Cubic TmNiP from first principles

This crystal was modelled from TmNiSb (F-43m) by replacing Sb by P.

The geometry is from PBEsol (VASP, 500 eV cutoff) under symmetry constraints. Values from the machine-learned potential PET-OMat-S follow a separate relaxation.

Computing times, on virtual CPUs of a shared Intel Xeon server
Method | k-points | One run
PBEsol (VASP) | 10×10×10 | 76 s on 2 CPUs
r2SCAN (VASP) | 10×10×10 | 2.8 min on 4 CPUs
PET-OMat-S | n/a | under 1 s on 1 CPU
One run is the wall time to compute the 3-atom cell from scratch, at fixed geometry with those k-points, plus any analysis of its bands, orbitals and charges, which differs between methods.

The formation energy's elemental references include orthorhombic P. PBEsol: Without U the 4f levels lie too near the Fermi level. The Fermi velocity is from interpolated bands, which at times puts it 10 to 20% too low. The density of states is a broadened average over interpolated bands, and can be 20% or more from the value at the Fermi level itself. Bulk TmNiP was computed with parallel spins. At its relaxed geometry under PBEsol, the lower of two antiparallel starts ends about 25 meV per magnetic atom higher, and no other order was tried. A review of the runs doubts the density of states, mean Fermi velocity and spin moment per atom from WC (PySCF), as the run may have ended in a false, metastable or unconverged electronic or spin state.

{"space_group": "F-43m (No. 216)", "abc_angstrom": [5.853, 5.853, 5.853], "angles": [90, 90, 90], "sites": [["Ni", "4c", 0.25, 0.25, 0.25], ["P", "4a", 0, 0, 0], ["Tm", "4b", 0, 0, 0.5]]}

At 0 K, PET-OMat-S finds no imaginary vibration in a supercell of 24 atoms.

Property | PBEsol | PET-OMat-S
Formation energy (eV/atom) | −0.793 | −0.979
Spin moment per atom (μB) | 0.61 | n/a
Volume per atom (Å³) | 16.71 | 17.04
Bulk modulus (GPa) | n/a | 123
Density of states at E_F (states/eV per atom) | 3.02 | n/a
Mean Fermi velocity (10⁵ m/s) | 0.5 | n/a

It has no band gap in PBEsol, and the states at the Fermi level are mainly Tm f. Local-orbital WC in the program PySCF disagrees on the density of states at E_F, giving 4.47 states/eV per atom. All-electron PBEsol in the program Elk has no result, as it failed a test of convergence.